Computed properties of Ag2GeSiTe4 (Aem2)

This crystal was built from Ag2GeSiTe4 (Fmm2) by rearranging the Ge and Ag atoms into a pattern of space group Aem2.

r2SCAN: meta-GGA DFT (VASP), gave the structure
HSE06: hybrid DFT (VASP), at the r2SCAN geometry
PBEsol: plane-wave DFT (GPAW), relaxed for itself

Computing times, on virtual CPUs of a shared Intel Xeon server
Method | k-points | One run
r2SCAN (VASP) | 4×4×4 | not given
r2SCAN (GPAW) | 4×4×4 | 9.6 min on 8 CPUs
PBEsol (GPAW) | 4×4×4 | 3.9 min on 4 CPUs
OFR2 (VASP) | 4×4×4 | not given
HSE06 (VASP) | 2×2×2 | not given
HSEsol (VASP) | 2×2×2 | not given
One run is the wall time to compute the 16-atom cell from scratch, at fixed geometry with those k-points, plus any analysis of its bands, orbitals and charges, which differs between methods.

A machine-learned potential finds that this structure, once disturbed, distorts and gains at least 26 meV per atom. Spin-orbit coupling is left out of the properties listed below, though the crystal holds Te.

{"space_group": "Aem2 (No. 39)", "abc_angstrom": [8.929, 9.04, 12.799], "angles": [90, 90, 90], "sites": [["Si", "4c", 0.2444, 0.25, 0.5102], ["Ag", "4c", 0.2328, 0.25, 0.0079], ["Ge", "4b", 0.5, 0, 0.2616], ["Ag", "4a", 0, 0, 0.2553], ["Te", "8d", 0.2412, 0.0202, 0.3951], ["Te", "4c", 0.0233, 0.25, 0.6318], ["Te", "4c", 0.5135, 0.25, 0.1166]]}

Si has 4 Te at 2.51 to 2.55 Å; Ag has 4 Te at 2.77 to 2.87 Å; Ge has 4 Te at 2.88 to 2.93 Å.

Property | Method and value
Band gap (eV) | r2SCAN gives 0.40, HSE06 gives 0.76, PBEsol gives 0.08
Formation energy (eV/atom) | r2SCAN gives 0.000, PBEsol gives 0.055
Volume per atom (Å³) | r2SCAN gives 32.28, PBEsol gives 31.04
Harmonic-mean hole mass (m_e) | r2SCAN gives 0.53

In r2SCAN the gap is indirect; the valence edge is mainly Te p.

At 0 K, the machine-learned potential MACE-MPA-0 finds a vibration that is very soft or unstable. In r2SCAN another ordering, of space group Fmm2, lies 40 meV/atom lower.